Relaxed structures: InGa2Al3P6

Films of InGa2Al3P6 with (100) faces were cut to different thicknesses. Each has the bulk's composition, and bare surfaces. Indices refer to the conventional cell of the ordered crystal (C2). On the tetragonal axes of the simpler crystal in which Ga and In aren't told apart, (100) is of the type {112}. The in-plane lattice was held at the bulk's, and all atoms relaxed.

InGa2Al3P6 (C2), relaxed in HSE06:
{"group": "C2", "cell": {"a": 12.362, "b": 5.545, "c": 7.834, "beta": 108.24}, "sites": [["Al", "2b", 0, 0.6646, 0.5], ["Al", "4c", 0.1669, 0.1672, 0.8298], ["Ga", "4c", 0.1688, 0.1664, 0.3387], ["In", "2a", 0, 0.668, 0], ["P", "4c", 0.0011, 0.4032, 0.2622], ["P", "4c", 0.1664, 0.9136, 0.583], ["P", "4c", 0.1754, 0.9333, 0.0883]]}

InGa2Al3P6 (C2), relaxed in PBEsol:
{"group": "C2", "cell": {"a": 12.323, "b": 5.53, "c": 7.813, "beta": 108.21}, "sites": [["Al", "2b", 0, 0.6649, 0.5], ["Al", "4c", 0.167, 0.1668, 0.8297], ["Ga", "4c", 0.1689, 0.1664, 0.339], ["In", "2a", 0, 0.6681, 0], ["P", "4c", 0.0014, 0.4027, 0.2624], ["P", "4c", "1/6", 0.9135, 0.5826], ["P", "4c", 0.1755, 0.9341, 0.089]]}

InGa2Al3P6 (C2), relaxed in r2SCAN:
{"group": "C2", "cell": {"a": 12.355, "b": 5.543, "c": 7.831, "beta": 108.22}, "sites": [["Al", "2b", 0, 0.6645, 0.5], ["Al", "4c", 0.1669, 0.1672, 0.8297], ["Ga", "4c", 0.1689, 0.1664, 0.3389], ["In", "2a", 0, 0.6681, 0], ["P", "4c", 0.0014, 0.4026, 0.2626], ["P", "4c", 0.1665, 0.9135, 0.5828], ["P", "4c", 0.1757, 0.9341, 0.0887]]}

The (100) surface of InGa2Al3P6 (C2), 5.9 Å film, relaxed in HSE06:
12
Lattice="5.5447 0 0 0 7.8339 0 0 0 17.1086" pbc="T T F"
P 2.442 5.898 6.286
P 2.273 1.977 6.448
Al 3.486 0.042 6.937
Ga 3.479 3.919 6.935
P 5.199 0.114 8.545
Al 1.125 1.987 8.554
P 5.199 3.859 8.564
In 1.158 5.904 8.554
Ga 3.479 0.055 10.173
Al 3.486 3.931 10.171
P 2.273 1.996 10.66
P 2.442 5.909 10.822

The (100) surface of InGa2Al3P6 (C2), 5.9 Å film, relaxed in PBEsol:
12
Lattice="5.5296 0 0 0 7.8127 0 0 0 17.1086" pbc="T T F"
P 2.424 5.874 6.273
P 2.259 1.978 6.437
Al 3.466 0.039 6.957
Ga 3.464 3.91 6.955
P 5.195 0.115 8.549
Al 1.148 1.981 8.554
P 5.195 3.848 8.56
In 1.179 5.888 8.554
Ga 3.464 0.052 10.154
Al 3.466 3.924 10.152
P 2.259 1.984 10.672
P 2.424 5.901 10.835

The (100) surface of InGa2Al3P6 (C2), 5.9 Å film, relaxed in r2SCAN:
12
Lattice="5.5434 0 0 0 7.8307 0 0 0 17.1086" pbc="T T F"
P 2.446 5.89 6.282
P 2.275 1.981 6.45
Al 3.485 0.042 6.931
Ga 3.476 3.917 6.937
P 5.193 0.115 8.544
Al 1.122 1.986 8.554
P 5.193 3.857 8.565
In 1.161 5.901 8.554
Ga 3.476 0.055 10.171
Al 3.485 3.93 10.177
P 2.275 1.991 10.659
P 2.446 5.912 10.826

The (100) surface of InGa2Al3P6 (C2), 11.7 Å film, relaxed in HSE06:
24
Lattice="5.5447 0 0 0 7.8339 0 0 0 22.9618" pbc="T T F"
P 2.417 5.905 6.257
P 2.207 1.982 6.445
Al 3.391 0.053 7.01
Ga 3.391 3.918 6.992
In 1.028 5.905 8.409
Al 1.009 1.991 8.485
P 5.113 0.122 8.576
P 5.104 3.86 8.574
P 2.37 1.998 10.479
P 2.459 5.917 10.546
Ga 3.772 0.064 10.556
Al 3.779 3.935 10.555
Ga 1 1.979 12.405
P 5.232 3.96 12.416
Al 1.007 5.941 12.407
P 5.142 0.045 12.483
P 2.34 1.921 14.386
P 2.332 6.017 14.388
Al 3.781 0.052 14.477
In 3.801 3.972 14.553
Al 0.618 1.99 15.952
Ga 0.619 5.959 15.97
P 4.98 0.06 16.517
P 5.19 3.972 16.705

The (100) surface of InGa2Al3P6 (C2), 11.7 Å film, relaxed in PBEsol:
24
Lattice="5.5296 0 0 0 7.8127 0 0 0 22.9618" pbc="T T F"
P 2.396 5.88 6.255
P 2.192 1.981 6.441
Al 3.367 0.047 7.038
Ga 3.369 3.908 7.018
In 1.034 5.885 8.42
Al 1.015 1.985 8.49
P 5.104 0.119 8.59
P 5.092 3.847 8.58
P 2.367 1.987 10.481
P 2.463 5.906 10.547
Ga 3.77 0.066 10.56
Al 3.773 3.922 10.56
Ga 1.005 1.972 12.402
P 5.228 3.944 12.415
Al 1.008 5.928 12.402
P 5.132 0.05 12.481
P 2.339 1.918 14.372
P 2.327 6.003 14.382
Al 3.78 0.053 14.472
In 3.799 3.965 14.542
Al 0.602 1.99 15.924
Ga 0.604 5.942 15.944
P 4.957 0.057 16.521
P 5.161 3.97 16.707

The (100) surface of InGa2Al3P6 (C2), 11.7 Å film, relaxed in r2SCAN:
24
Lattice="5.5434 0 0 0 7.8307 0 0 0 22.9618" pbc="T T F"
P 2.418 5.898 6.255
P 2.209 1.985 6.45
Al 3.391 0.051 7.004
Ga 3.388 3.917 6.993
In 1.031 5.901 8.412
Al 1.006 1.989 8.487
P 5.107 0.121 8.576
P 5.099 3.856 8.571
P 2.368 1.994 10.482
Ga 3.773 0.065 10.556
Al 3.778 3.932 10.555
P 2.465 5.917 10.552
Ga 1.001 1.977 12.406
P 5.237 3.955 12.41
Al 1.007 5.941 12.407
P 5.14 0.048 12.479
P 2.336 1.921 14.386
P 2.327 6.017 14.391
Al 3.777 0.053 14.475
In 3.802 3.972 14.549
Al 0.62 1.991 15.958
Ga 0.616 5.956 15.969
P 4.981 0.058 16.512
P 5.189 3.975 16.706

The (100) surface of InGa2Al3P6 (C2), 17.6 Å film, relaxed in HSE06:
36
Lattice="5.5447 0 0 0 7.8339 0 0 0 28.815" pbc="T T F"
P 2.386 5.908 6.254
P 2.179 1.981 6.439
Al 3.367 0.054 7.001
Ga 3.362 3.919 6.975
In 1.005 5.906 8.413
Al 0.985 1.992 8.482
P 5.079 3.861 8.55
P 5.088 0.123 8.567
Ga 3.742 0.066 10.539
P 2.341 1.999 10.48
Al 3.752 3.937 10.524
P 2.432 5.919 10.556
Ga 0.981 1.973 12.423
P 5.232 3.961 12.36
Al 0.982 5.953 12.43
P 5.121 0.05 12.46
Al 3.735 0.056 14.407
P 2.285 1.922 14.404
In 3.751 3.973 14.407
P 2.285 6.025 14.411
P 5.121 0.063 16.355
Al 0.982 1.993 16.385
Ga 0.981 5.974 16.392
P 5.232 3.986 16.455
Ga 3.742 0.047 18.276
P 2.432 2.027 18.259
Al 3.752 4.01 18.291
P 2.341 5.947 18.334
P 5.088 7.824 20.248
P 5.079 4.086 20.265
Al 0.985 5.955 20.333
In 1.005 2.04 20.402
Al 3.367 0.059 21.814
Ga 3.362 4.027 21.84
P 2.179 5.965 22.376
P 2.386 2.038 22.561

The (100) surface of InGa2Al3P6 (C2), 17.6 Å film, relaxed in PBEsol:
36
Lattice="5.5296 0 0 0 7.8127 0 0 0 28.815" pbc="T T F"
P 2.361 5.884 6.261
P 2.161 1.979 6.444
Al 3.341 0.048 7.037
Ga 3.339 3.909 7.008
In 1.01 5.886 8.435
Al 0.99 1.986 8.497
P 5.078 0.12 8.589
P 5.065 3.848 8.563
Ga 3.737 0.067 10.55
P 2.337 1.989 10.493
Al 3.744 3.923 10.537
P 2.434 5.907 10.568
Ga 0.983 1.964 12.428
P 5.226 3.944 12.367
Al 0.982 5.938 12.435
P 5.11 0.054 12.463
Al 3.729 0.056 14.407
P 2.28 1.917 14.4
In 3.745 3.962 14.407
P 2.28 6.008 14.415
P 5.11 0.059 16.352
Al 0.982 1.987 16.38
P 5.226 3.981 16.448
Ga 0.983 5.961 16.387
P 2.434 2.018 18.247
Ga 3.737 0.045 18.265
Al 3.744 4.002 18.278
P 2.337 5.936 18.322
P 5.078 7.805 20.226
P 5.065 4.077 20.252
Al 0.99 5.939 20.318
In 1.01 2.039 20.38
Al 3.341 0.064 21.778
Ga 3.339 4.016 21.807
P 2.161 5.946 22.371
P 2.361 2.041 22.554

The (100) surface of InGa2Al3P6 (C2), 17.6 Å film, relaxed in r2SCAN:
36
Lattice="5.5434 0 0 0 7.8307 0 0 0 28.815" pbc="T T F"
P 2.386 5.901 6.254
P 2.181 1.983 6.444
Al 3.367 0.051 6.997
Ga 3.359 3.918 6.977
In 1.007 5.902 8.418
Al 0.981 1.989 8.485
P 5.073 3.857 8.548
P 5.083 0.121 8.569
Ga 3.741 0.067 10.541
P 2.34 1.995 10.484
Al 3.751 3.933 10.526
P 2.437 5.919 10.562
Ga 0.981 1.97 12.423
P 5.235 3.955 12.358
Al 0.982 5.951 12.431
P 5.119 0.052 12.458
Al 3.733 0.056 14.407
P 2.282 1.919 14.401
In 3.751 3.972 14.407
P 2.282 6.024 14.414
P 5.119 0.061 16.357
Al 0.982 1.992 16.384
Ga 0.981 5.974 16.392
P 5.235 3.988 16.457
Ga 3.741 0.046 18.274
P 2.437 2.025 18.253
Al 3.751 4.01 18.289
P 2.34 5.948 18.331
P 5.083 7.822 20.246
P 5.073 4.086 20.267
Al 0.981 5.954 20.33
In 1.007 2.042 20.397
Al 3.367 0.061 21.818
Ga 3.359 4.026 21.838
P 2.181 5.961 22.371
P 2.386 2.043 22.561
